Relaxed structures from a DFT study of Sn on C's site in SiC (F-43m); neutral

They can include metastable forms, forms that only their symmetry keeps from distorting, and reference structures, such as a clean host or a free molecule. Many lattices were held, and may come from another functional.

A supercell with the defect (31 C, 32 Si and 1 Sn atoms), relaxed in r2SCAN:
64
Lattice="0 8.7081 0 -8.7081 0 0 0 0 8.7081" pbc="T T T"
Si -4.321 4.391 0
Si -2.213 6.499 0
Sn -7.623 1.089 1.091
C -3.268 1.089 1.091
C -5.373 3.338 1.094
C -1.163 3.338 1.088
C -7.622 5.443 1.091
C -3.268 5.443 1.091
C -5.373 7.548 1.088
C -1.164 7.548 1.094
Si -4.344 2.184 2.182
Si -6.528 4.367 2.182
Si -2.213 4.391 2.179
Si -4.321 6.499 2.179
Si -0.006 6.523 2.182
Si -2.189 8.706 2.182
Si -0.223 2.401 2.399
Si -6.311 8.489 2.399
C -5.373 1.092 3.34
C -1.163 1.087 3.34
C -7.62 3.339 3.34
C -3.27 3.274 3.276
C -5.438 5.442 3.276
C -1.099 5.445 3.276
C -7.625 7.548 3.34
C -3.267 7.613 3.276
Si -4.321 0.002 4.389
Si -6.528 2.184 4.366
Si -2.213 2.181 4.389
Si -4.353 4.359 4.357
Si -0.002 4.391 4.389
Si -6.531 6.499 4.389
Si -2.18 6.532 4.357
Si -0.006 8.706 4.366
C -7.622 1.089 5.445
C -3.268 1.089 5.445
C -5.438 3.274 5.444
C -1.099 3.274 5.447
C -7.622 5.443 5.445
C -3.268 5.443 5.445
C -5.438 7.613 5.447
C -1.099 7.613 5.444
Si -2.213 0.002 6.497
Si -4.321 2.181 6.497
Si -0.006 2.184 6.521
Si -6.531 4.391 6.497
Si -2.18 4.358 6.53
Si -4.353 6.532 6.53
Si -0.002 6.499 6.497
Si -6.528 8.706 6.521
C -5.373 1.087 7.55
C -1.163 1.092 7.55
C -7.625 3.338 7.55
C -3.267 3.274 7.615
C -5.438 5.445 7.615
C -1.099 5.442 7.615
C -7.62 7.548 7.55
C -3.27 7.613 7.615
Si -6.311 2.401 8.487
Si -0.223 8.489 8.487
Si -2.189 2.184 8.704
Si -0.006 4.367 8.704
Si -6.528 6.523 8.704
Si -4.344 8.706 8.704

A supercell with the defect (107 C, 108 Si and 1 Sn atoms), relaxed in r2SCAN:
216
Lattice="0 13.0622 0 -13.0622 0 0 0 0 13.0622" pbc="T T T"
Sn -11.974 1.089 1.089
C -7.617 1.089 1.089
C -3.27 1.089 1.089
C -9.715 3.349 1.091
C -5.443 3.27 1.089
C -1.173 3.349 1.088
C -11.975 5.446 1.089
C -7.588 5.475 1.091
C -3.298 5.475 1.087
C -9.794 7.62 1.089
C -5.443 7.62 1.089
C -1.093 7.62 1.089
C -11.974 9.794 1.089
C -7.588 9.765 1.087
C -3.298 9.765 1.091
C -9.714 11.891 1.088
C -1.171 11.892 1.09
C -5.443 11.97 1.089
Si -8.691 2.182 2.183
Si -4.358 2.182 2.181
Si -10.881 4.372 2.183
Si -6.525 4.364 2.181
Si -2.23 4.407 2.181
Si -8.7 6.538 2.181
Si -4.368 6.545 2.181
Si -0.004 6.535 2.181
Si -10.882 8.706 2.181
Si -6.518 8.695 2.181
Si -2.186 8.702 2.181
Si -8.656 10.833 2.181
Si -4.361 10.877 2.181
Si -0.005 10.868 2.182
Si -6.528 13.059 2.181
Si -2.195 13.058 2.182
Si -0.229 2.407 2.406
Si -10.656 12.834 2.406
C -9.714 1.09 3.35
C -5.443 1.089 3.27
C -1.171 1.088 3.348
C -11.973 3.349 3.35
C -7.611 3.273 3.273
C -3.281 3.277 3.277
C -5.444 5.45 3.272
C -9.791 5.452 3.273
C -1.1 5.457 3.277
C -11.974 7.62 3.27
C -7.614 7.619 3.272
C -3.273 7.621 3.272
C -9.787 9.783 3.277
C -5.443 9.791 3.272
C -1.096 9.788 3.273
C -11.976 11.892 3.348
C -7.606 11.963 3.277
C -3.275 11.968 3.273
Si -10.881 2.183 4.372
Si -6.525 2.181 4.363
Si -2.23 2.181 4.407
Si -8.705 4.359 4.358
Si -4.363 4.364 4.363
Si -0.004 4.407 4.407
Si -10.882 6.539 4.363
Si -6.531 6.533 4.36
Si -2.186 6.54 4.363
Si -8.7 8.7 4.363
Si -4.355 8.708 4.36
Si -0.004 8.702 4.363
Si -10.882 10.834 4.407
Si -6.523 10.877 4.363
Si -2.181 10.882 4.358
Si -8.656 13.059 4.407
Si -4.361 13.06 4.363
Si -0.005 13.058 4.372
C -11.974 1.089 5.447
C -5.444 3.272 5.45
C -7.617 5.446 5.446
C -3.271 5.448 5.448
C -9.791 7.619 5.45
C -5.443 7.62 5.446
C -1.095 7.621 5.45
C -7.615 9.792 5.448
C -3.269 9.794 5.446
C -5.443 11.968 5.45
C -7.588 1.091 5.475
C -3.298 1.087 5.475
C -9.791 3.273 5.453
C -1.1 3.277 5.458
C -11.972 5.475 5.475
C -11.976 9.765 5.475
C -9.787 11.964 5.458
C -1.096 11.968 5.452
Si -8.7 2.181 6.538
Si -4.368 2.181 6.545
Si -0.004 2.182 6.535
Si -10.882 4.364 6.538
Si -6.531 4.36 6.533
Si -2.186 4.364 6.54
Si -8.703 6.533 6.533
Si -4.357 6.534 6.534
Si -0.004 6.545 6.545
Si -10.883 8.695 6.545
Si -6.529 8.706 6.534
Si -2.183 8.708 6.532
Si -8.7 10.877 6.54
Si -4.355 10.881 6.532
Si -0.004 10.877 6.538
Si -10.882 13.059 6.535
Si -6.518 13.06 6.545
Si -2.186 13.06 6.538
C -9.794 1.089 7.62
C -5.443 1.089 7.62
C -1.093 1.089 7.62
C -11.974 3.27 7.62
C -7.614 3.272 7.62
C -3.273 3.272 7.621
C -9.791 5.45 7.62
C -5.443 5.446 7.62
C -1.095 5.45 7.621
C -11.974 7.62 7.62
C -7.617 7.62 7.62
C -3.269 7.62 7.62
C -9.791 9.79 7.621
C -5.443 9.794 7.62
C -1.095 9.791 7.62
C -11.974 11.97 7.62
C -7.614 11.968 7.621
C -3.273 11.968 7.62
Si -10.882 2.181 8.705
Si -6.518 2.181 8.695
Si -2.186 2.181 8.702
Si -8.7 4.363 8.7
Si -4.356 4.36 8.708
Si -0.004 4.364 8.702
Si -10.883 6.545 8.695
Si -6.529 6.534 8.706
Si -2.183 6.533 8.708
Si -8.703 8.708 8.708
Si -4.357 8.706 8.706
Si -0.004 8.695 8.695
Si -10.882 10.877 8.702
Si -6.531 10.881 8.708
Si -2.186 10.877 8.7
Si -8.7 13.06 8.702
Si -4.368 13.06 8.695
Si -0.004 13.059 8.705
C -11.975 1.089 9.794
C -7.588 1.087 9.765
C -3.298 1.091 9.765
C -9.787 3.276 9.783
C -5.443 3.272 9.791
C -1.096 3.273 9.788
C -7.616 5.448 9.792
C -3.269 5.446 9.794
C -11.976 5.475 9.765
C -9.791 7.62 9.791
C -5.443 7.62 9.794
C -1.095 7.619 9.791
C -11.972 9.765 9.765
C -7.617 9.794 9.794
C -3.271 9.792 9.792
C -9.791 11.967 9.788
C -5.444 11.968 9.791
C -1.1 11.963 9.783
Si -8.656 2.181 10.833
Si -10.882 4.407 10.833
Si -0.004 10.833 10.833
Si -2.23 13.059 10.833
Si -4.362 2.181 10.877
Si -0.006 2.182 10.868
Si -6.523 4.364 10.877
Si -2.181 4.359 10.882
Si -8.7 6.54 10.877
Si -4.356 6.533 10.88
Si -0.004 6.538 10.877
Si -10.882 8.702 10.877
Si -6.531 8.708 10.88
Si -2.186 8.7 10.877
Si -8.705 10.882 10.882
Si -4.363 10.877 10.877
Si -10.881 13.057 10.868
Si -6.525 13.06 10.877
C -9.715 1.088 11.892
C -1.173 1.09 11.891
C -11.976 3.349 11.892
C -11.973 11.891 11.891
C -5.443 1.089 11.971
C -7.606 3.276 11.964
C -3.276 3.273 11.968
C -5.443 5.449 11.968
C -9.787 5.457 11.964
C -1.096 5.452 11.968
C -11.974 7.62 11.971
C -7.614 7.62 11.968
C -3.273 7.619 11.968
C -9.791 9.788 11.968
C -5.444 9.79 11.968
C -1.1 9.783 11.964
C -7.611 11.967 11.968
C -3.281 11.964 11.964
Si -10.656 2.407 12.833
Si -0.229 12.834 12.833
Si -6.529 2.181 13.059
Si -2.196 2.183 13.057
Si -8.656 4.407 13.059
Si -4.362 4.364 13.059
Si -0.006 4.372 13.058
Si -10.882 6.535 13.059
Si -6.518 6.545 13.06
Si -2.186 6.539 13.059
Si -8.7 8.702 13.059
Si -4.368 8.695 13.06
Si -0.004 8.706 13.059
Si -2.23 10.834 13.059
Si -10.881 10.868 13.057
Si -6.525 10.877 13.059
Si -8.691 13.057 13.058
Si -4.358 13.059 13.059

A supercell with the defect (31 C, 32 Si and 1 Sn atoms), relaxed in HSE06 with r2SCAN's correction to the forces for the k-mesh:
64
Lattice="0 8.6873 0 -8.6873 0 0 0 0 8.6873" pbc="T T T"
Si -4.31 4.381 -0.001
Si -2.208 6.483 -0.001
Sn -7.604 1.087 1.088
C -3.261 1.087 1.089
C -5.36 3.331 1.092
C -1.161 3.331 1.085
C -7.604 5.43 1.089
C -3.261 5.43 1.089
C -5.36 7.53 1.085
C -1.161 7.53 1.091
Si -4.335 2.178 2.177
Si -6.513 4.356 2.177
Si -2.208 4.381 2.174
Si -4.31 6.483 2.174
Si -0.005 6.508 2.177
Si -2.183 8.686 2.177
Si -0.225 2.398 2.396
Si -6.293 8.466 2.396
C -5.36 1.09 3.333
C -1.161 1.084 3.332
C -7.601 3.331 3.333
C -3.262 3.266 3.267
C -5.425 5.429 3.267
C -1.096 5.432 3.267
C -7.607 7.53 3.332
C -3.259 7.595 3.267
Si -4.343 4.348 4.346
Si -2.175 6.516 4.346
Si -4.31 0.001 4.379
Si -6.513 2.178 4.354
Si -2.208 2.176 4.379
Si -0.002 4.381 4.379
Si -6.515 6.483 4.379
Si -0.005 8.686 4.354
C -7.604 1.087 5.432
C -3.261 1.087 5.432
C -5.425 3.266 5.431
C -1.096 3.266 5.433
C -7.604 5.43 5.432
C -3.261 5.43 5.432
C -5.425 7.595 5.433
C -1.096 7.595 5.431
Si -2.208 0.001 6.481
Si -4.31 2.176 6.481
Si -0.005 2.178 6.506
Si -2.175 4.348 6.515
Si -6.515 4.381 6.481
Si -4.343 6.516 6.515
Si -0.002 6.483 6.481
Si -6.513 8.686 6.506
C -5.36 1.083 7.532
C -1.161 1.09 7.532
C -7.608 3.331 7.532
C -7.601 7.53 7.532
C -3.26 3.266 7.597
C -5.425 5.431 7.597
C -1.096 5.429 7.597
C -3.262 7.595 7.597
Si -6.292 2.399 8.464
Si -0.225 8.466 8.464
Si -2.183 2.178 8.684
Si -0.005 4.356 8.684
Si -6.513 6.508 8.684
Si -4.335 8.686 8.684

A supercell with the defect (31 C, 32 Si and 1 Sn atoms), relaxed in PBEsol with r2SCAN's correction to the forces for the k-mesh:
64
Lattice="0 8.7165 0 -8.7165 0 0 0 0 8.7165" pbc="T T T"
Sn -7.629 1.091 1.091
C -3.272 1.09 1.092
C -5.379 3.341 1.098
C -1.165 3.342 1.087
C -7.63 5.449 1.092
C -3.272 5.448 1.092
C -5.379 7.556 1.087
C -1.164 7.556 1.098
Si -4.35 2.186 2.184
Si -6.534 4.37 2.184
Si -2.215 4.396 2.181
Si -4.324 6.505 2.181
Si -0.005 6.531 2.184
Si -2.189 8.715 2.184
Si -0.229 2.41 2.408
Si -6.31 8.491 2.408
C -5.379 1.096 3.344
C -1.164 1.085 3.343
C -7.625 3.342 3.344
C -3.273 3.276 3.278
C -5.444 5.448 3.278
C -1.099 5.45 3.278
C -7.635 7.556 3.343
C -3.271 7.621 3.278
Si -4.324 0.001 4.394
Si -6.534 2.186 4.369
Si -2.215 2.183 4.393
Si -4.357 4.363 4.361
Si -0.003 4.396 4.394
Si -6.537 6.506 4.393
Si -2.182 6.538 4.361
Si -0.005 8.715 4.368
C -5.444 3.276 5.45
C -1.099 7.621 5.449
C -7.63 1.09 5.45
C -3.272 1.091 5.451
C -1.099 3.276 5.451
C -7.629 5.448 5.451
C -3.271 5.449 5.45
C -5.444 7.621 5.451
Si -2.215 0.001 6.503
Si -4.325 2.184 6.504
Si -0.005 2.186 6.529
Si -6.536 4.395 6.504
Si -2.182 4.363 6.536
Si -4.357 6.538 6.536
Si -0.003 6.505 6.503
Si -6.535 8.715 6.529
C -5.379 1.085 7.558
C -1.165 1.095 7.558
C -7.635 3.341 7.558
C -3.271 3.276 7.623
C -5.444 5.449 7.623
C -1.099 5.448 7.623
C -7.625 7.556 7.558
C -3.273 7.621 7.623
Si -6.309 2.412 8.487
Si -0.229 8.491 8.489
Si -2.19 2.186 8.713
Si -4.325 4.395 8.715
Si -0.005 4.37 8.713
Si -6.534 6.53 8.713
Si -2.215 6.506 8.715
Si -4.35 8.715 8.713
